Relaxed structures: Nb3Se2Te4

Hydrostatic pressure was applied to Nb3Se2Te4. The atoms and the lattice relaxed at each pressure.

Nb3Se2Te4 (P3m1), relaxed in BEEF-vdW (VASP):
{"group": "P3m1", "cell": {"a": 3.615, "c": 21.755}, "sites": [["Nb", "1a", 0, 0, 0.005], ["Nb", "1a", 0, 0, 0.3492], ["Nb", "1b", "1/3", "2/3", 0.6685], ["Se", "1b", "1/3", "2/3", 0.274], ["Se", "1b", "1/3", "2/3", 0.4249], ["Te", "1a", 0, 0, 0.5818], ["Te", "1a", 0, 0, 0.7551], ["Te", "1b", "1/3", "2/3", 0.0919], ["Te", "1b", "1/3", "2/3", 0.9185]]}

Nb3Se2Te4 (P3m1), relaxed in LDA (GPAW):
{"group": "P3m1", "cell": {"a": 3.508, "c": 20.175}, "sites": [["Nb", "1a", 0, 0, 0.0062], ["Nb", "1a", 0, 0, 0.3477], ["Nb", "1b", "1/3", "2/3", 0.6687], ["Se", "1b", "1/3", "2/3", 0.2688], ["Se", "1b", "1/3", "2/3", 0.4285], ["Te", "1a", 0, 0, 0.5765], ["Te", "1a", 0, 0, 0.7608], ["Te", "1b", "1/3", "2/3", 0.0978], ["Te", "1b", "1/3", "2/3", 0.9138]]}

Nb3Se2Te4 (P3m1), relaxed in r2SCAN+rVV10+SOC (our DFT code):
{"group": "P3m1", "cell": {"a": 3.599, "c": 21.065}, "sites": [["Nb", "1a", 0, 0, 0.0057], ["Nb", "1a", 0, 0, 0.349], ["Nb", "1b", "1/3", "2/3", 0.6679], ["Se", "1b", "1/3", "2/3", 0.2726], ["Se", "1b", "1/3", "2/3", 0.4262], ["Te", "1a", 0, 0, 0.5797], ["Te", "1a", 0, 0, 0.7563], ["Te", "1b", "1/3", "2/3", 0.094], ["Te", "1b", "1/3", "2/3", 0.9174]]}

Nb3Se2Te4 (P3m1), relaxed in rev-vdW-DF2 (CP2K):
{"group": "P3m1", "cell": {"a": 3.631, "c": 21.071}, "sites": [["Nb", "1a", 0, 0, 0.0082], ["Nb", "1a", 0, 0, 0.3474], ["Nb", "1b", "1/3", "2/3", 0.667], ["Se", "1b", "1/3", "2/3", 0.2703], ["Se", "1b", "1/3", "2/3", 0.4257], ["Te", "1a", 0, 0, 0.5777], ["Te", "1a", 0, 0, 0.7565], ["Te", "1b", "1/3", "2/3", 0.0974], ["Te", "1b", "1/3", "2/3", 0.9186]]}

Nb3Se2Te4 (P3m1), at 1 GPa, relaxed in r2SCAN+rVV10 (our DFT code):
{"group": "P3m1", "cell": {"a": 3.583, "c": 20.645}, "sites": [["Nb", "1a", 0, 0, 0.0067], ["Nb", "1a", 0, 0, 0.3479], ["Nb", "1b", "1/3", "2/3", 0.6679], ["Se", "1b", "1/3", "2/3", 0.2703], ["Se", "1b", "1/3", "2/3", 0.4269], ["Te", "1a", 0, 0, 0.5779], ["Te", "1a", 0, 0, 0.758], ["Te", "1b", "1/3", "2/3", 0.0966], ["Te", "1b", "1/3", "2/3", 0.9165]]}

Nb3Se2Te4 (P3m1), at 1 GPa, relaxed in rVV10 (our DFT code):
{"group": "P3m1", "cell": {"a": 3.626, "c": 20.7}, "sites": [["Nb", "1a", 0, 0, 0.0083], ["Nb", "1a", 0, 0, 0.3466], ["Nb", "1b", "1/3", "2/3", 0.6677], ["Se", "1b", "1/3", "2/3", 0.268], ["Se", "1b", "1/3", "2/3", 0.4268], ["Te", "1a", 0, 0, 0.5764], ["Te", "1a", 0, 0, 0.7592], ["Te", "1b", "1/3", "2/3", 0.0993], ["Te", "1b", "1/3", "2/3", 0.9166]]}

Nb3Se2Te4 (P3m1), at 1 GPa, relaxed in BEEF-vdW (VASP):
{"group": "P3m1", "cell": {"a": 3.593, "c": 21.192}, "sites": [["Nb", "1a", 0, 0, 0.0064], ["Nb", "1a", 0, 0, 0.3481], ["Nb", "1b", "1/3", "2/3", 0.6681], ["Se", "1b", "1/3", "2/3", 0.2711], ["Se", "1b", "1/3", "2/3", 0.426], ["Te", "1a", 0, 0, 0.579], ["Te", "1a", 0, 0, 0.7572], ["Te", "1b", "1/3", "2/3", 0.0955], ["Te", "1b", "1/3", "2/3", 0.9173]]}

Nb3Se2Te4 (P3m1), at 1 GPa, relaxed in LDA (GPAW):
{"group": "P3m1", "cell": {"a": 3.49, "c": 19.945}, "sites": [["Nb", "1a", 0, 0, 0.0068], ["Nb", "1a", 0, 0, 0.347], ["Nb", "1b", "1/3", "2/3", 0.6688], ["Se", "1b", "1/3", "2/3", 0.2673], ["Se", "1b", "1/3", "2/3", 0.429], ["Te", "1a", 0, 0, 0.5754], ["Te", "1a", 0, 0, 0.7622], ["Te", "1b", "1/3", "2/3", 0.0993], ["Te", "1b", "1/3", "2/3", 0.913]]}

Nb3Se2Te4 (P3m1), at 1 GPa, relaxed in r2SCAN+rVV10+SOC (our DFT code):
{"group": "P3m1", "cell": {"a": 3.58, "c": 20.677}, "sites": [["Nb", "1a", 0, 0, 0.0067], ["Nb", "1a", 0, 0, 0.348], ["Nb", "1b", "1/3", "2/3", 0.6679], ["Se", "1b", "1/3", "2/3", 0.2704], ["Se", "1b", "1/3", "2/3", 0.4268], ["Te", "1a", 0, 0, 0.5779], ["Te", "1a", 0, 0, 0.758], ["Te", "1b", "1/3", "2/3", 0.0966], ["Te", "1b", "1/3", "2/3", 0.9165]]}

Nb3Se2Te4 (P3m1), at 1 GPa, relaxed in rev-vdW-DF2 (CP2K):
{"group": "P3m1", "cell": {"a": 3.613, "c": 20.725}, "sites": [["Nb", "1a", 0, 0, 0.0086], ["Nb", "1a", 0, 0, 0.3469], ["Nb", "1b", "1/3", "2/3", 0.6672], ["Se", "1b", "1/3", "2/3", 0.2687], ["Se", "1b", "1/3", "2/3", 0.4266], ["Te", "1a", 0, 0, 0.5763], ["Te", "1a", 0, 0, 0.7582], ["Te", "1b", "1/3", "2/3", 0.0991], ["Te", "1b", "1/3", "2/3", 0.9173]]}

Nb3Se2Te4 (P3m1), at 2 GPa, relaxed in r2SCAN+rVV10 (our DFT code):
{"group": "P3m1", "cell": {"a": 3.566, "c": 20.367}, "sites": [["Nb", "1a", 0, 0, 0.0073], ["Nb", "1a", 0, 0, 0.3473], ["Nb", "1b", "1/3", "2/3", 0.668], ["Se", "1b", "1/3", "2/3", 0.2688], ["Se", "1b", "1/3", "2/3", 0.4275], ["Te", "1a", 0, 0, 0.5767], ["Te", "1a", 0, 0, 0.7594], ["Te", "1b", "1/3", "2/3", 0.0983], ["Te", "1b", "1/3", "2/3", 0.9157]]}

Nb3Se2Te4 (P3m1), at 2 GPa, relaxed in rVV10 (our DFT code):
{"group": "P3m1", "cell": {"a": 3.606, "c": 20.485}, "sites": [["Nb", "1a", 0, 0, 0.0086], ["Nb", "1a", 0, 0, 0.3463], ["Nb", "1b", "1/3", "2/3", 0.6678], ["Se", "1b", "1/3", "2/3", 0.2669], ["Se", "1b", "1/3", "2/3", 0.4274], ["Te", "1a", 0, 0, 0.5753], ["Te", "1a", 0, 0, 0.7603], ["Te", "1b", "1/3", "2/3", 0.1005], ["Te", "1b", "1/3", "2/3", 0.9157]]}

Nb3Se2Te4 (P3m1), at 2 GPa, relaxed in BEEF-vdW (VASP):
{"group": "P3m1", "cell": {"a": 3.574, "c": 20.836}, "sites": [["Nb", "1a", 0, 0, 0.007], ["Nb", "1a", 0, 0, 0.3476], ["Nb", "1b", "1/3", "2/3", 0.6681], ["Se", "1b", "1/3", "2/3", 0.2694], ["Se", "1b", "1/3", "2/3", 0.4269], ["Te", "1a", 0, 0, 0.5774], ["Te", "1a", 0, 0, 0.7587], ["Te", "1b", "1/3", "2/3", 0.0975], ["Te", "1b", "1/3", "2/3", 0.9162]]}

Nb3Se2Te4 (P3m1), at 2 GPa, relaxed in LDA (GPAW):
{"group": "P3m1", "cell": {"a": 3.473, "c": 19.772}, "sites": [["Nb", "1a", 0, 0, 0.0072], ["Nb", "1a", 0, 0, 0.3466], ["Nb", "1b", "1/3", "2/3", 0.6688], ["Se", "1b", "1/3", "2/3", 0.2662], ["Se", "1b", "1/3", "2/3", 0.4295], ["Te", "1a", 0, 0, 0.5745], ["Te", "1a", 0, 0, 0.7633], ["Te", "1b", "1/3", "2/3", 0.1004], ["Te", "1b", "1/3", "2/3", 0.9122]]}

Nb3Se2Te4 (P3m1), at 2 GPa, relaxed in r2SCAN+rVV10+SOC (our DFT code):
{"group": "P3m1", "cell": {"a": 3.563, "c": 20.398}, "sites": [["Nb", "1a", 0, 0, 0.0073], ["Nb", "1a", 0, 0, 0.3474], ["Nb", "1b", "1/3", "2/3", 0.6679], ["Se", "1b", "1/3", "2/3", 0.2688], ["Se", "1b", "1/3", "2/3", 0.4274], ["Te", "1a", 0, 0, 0.5766], ["Te", "1a", 0, 0, 0.7593], ["Te", "1b", "1/3", "2/3", 0.0983], ["Te", "1b", "1/3", "2/3", 0.9157]]}

Nb3Se2Te4 (P3m1), at 2 GPa, relaxed in rev-vdW-DF2 (CP2K):
{"group": "P3m1", "cell": {"a": 3.595, "c": 20.482}, "sites": [["Nb", "1a", 0, 0, 0.0089], ["Nb", "1a", 0, 0, 0.3465], ["Nb", "1b", "1/3", "2/3", 0.6673], ["Se", "1b", "1/3", "2/3", 0.2675], ["Se", "1b", "1/3", "2/3", 0.4273], ["Te", "1a", 0, 0, 0.5752], ["Te", "1a", 0, 0, 0.7594], ["Te", "1b", "1/3", "2/3", 0.1004], ["Te", "1b", "1/3", "2/3", 0.9164]]}

Nb3Se2Te4 (P3m1), at 4 GPa, relaxed in r2SCAN+rVV10 (our DFT code):
{"group": "P3m1", "cell": {"a": 3.534, "c": 19.989}, "sites": [["Nb", "1a", 0, 0, 0.0081], ["Nb", "1a", 0, 0, 0.3464], ["Nb", "1b", "1/3", "2/3", 0.6681], ["Se", "1b", "1/3", "2/3", 0.2666], ["Se", "1b", "1/3", "2/3", 0.4284], ["Te", "1a", 0, 0, 0.5748], ["Te", "1a", 0, 0, 0.7613], ["Te", "1b", "1/3", "2/3", 0.1006], ["Te", "1b", "1/3", "2/3", 0.9144]]}

Nb3Se2Te4 (P3m1), at 4 GPa, relaxed in rVV10 (our DFT code):
{"group": "P3m1", "cell": {"a": 3.569, "c": 20.18}, "sites": [["Nb", "1a", 0, 0, 0.0088], ["Nb", "1a", 0, 0, 0.3459], ["Nb", "1b", "1/3", "2/3", 0.6679], ["Se", "1b", "1/3", "2/3", 0.2654], ["Se", "1b", "1/3", "2/3", 0.4286], ["Te", "1a", 0, 0, 0.5738], ["Te", "1a", 0, 0, 0.7621], ["Te", "1b", "1/3", "2/3", 0.1021], ["Te", "1b", "1/3", "2/3", 0.9142]]}

Nb3Se2Te4 (P3m1), at 4 GPa, relaxed in BEEF-vdW (VASP):
{"group": "P3m1", "cell": {"a": 3.538, "c": 20.372}, "sites": [["Nb", "1a", 0, 0, 0.0076], ["Nb", "1a", 0, 0, 0.3468], ["Nb", "1b", "1/3", "2/3", 0.6682], ["Se", "1b", "1/3", "2/3", 0.267], ["Se", "1b", "1/3", "2/3", 0.4282], ["Te", "1a", 0, 0, 0.5753], ["Te", "1a", 0, 0, 0.7612], ["Te", "1b", "1/3", "2/3", 0.1001], ["Te", "1b", "1/3", "2/3", 0.9144]]}

Nb3Se2Te4 (P3m1), at 4 GPa, relaxed in LDA (GPAW):
{"group": "P3m1", "cell": {"a": 3.441, "c": 19.524}, "sites": [["Nb", "1a", 0, 0, 0.0076], ["Nb", "1a", 0, 0, 0.3462], ["Nb", "1b", "1/3", "2/3", 0.6689], ["Se", "1b", "1/3", "2/3", 0.2647], ["Se", "1b", "1/3", "2/3", 0.4305], ["Te", "1a", 0, 0, 0.573], ["Te", "1a", 0, 0, 0.7649], ["Te", "1b", "1/3", "2/3", 0.102], ["Te", "1b", "1/3", "2/3", 0.911]]}

Nb3Se2Te4 (P3m1), at 4 GPa, relaxed in r2SCAN+rVV10+SOC (our DFT code):
{"group": "P3m1", "cell": {"a": 3.531, "c": 20.019}, "sites": [["Nb", "1a", 0, 0, 0.008], ["Nb", "1a", 0, 0, 0.3465], ["Nb", "1b", "1/3", "2/3", 0.668], ["Se", "1b", "1/3", "2/3", 0.2667], ["Se", "1b", "1/3", "2/3", 0.4284], ["Te", "1a", 0, 0, 0.5748], ["Te", "1a", 0, 0, 0.7613], ["Te", "1b", "1/3", "2/3", 0.1006], ["Te", "1b", "1/3", "2/3", 0.9144]]}

Nb3Se2Te4 (P3m1), at 4 GPa, relaxed in rev-vdW-DF2 (CP2K):
{"group": "P3m1", "cell": {"a": 3.561, "c": 20.144}, "sites": [["Nb", "1a", 0, 0, 0.0091], ["Nb", "1a", 0, 0, 0.3461], ["Nb", "1b", "1/3", "2/3", 0.6674], ["Se", "1b", "1/3", "2/3", 0.2659], ["Se", "1b", "1/3", "2/3", 0.4285], ["Te", "1a", 0, 0, 0.5736], ["Te", "1a", 0, 0, 0.7614], ["Te", "1b", "1/3", "2/3", 0.102], ["Te", "1b", "1/3", "2/3", 0.9148]]}
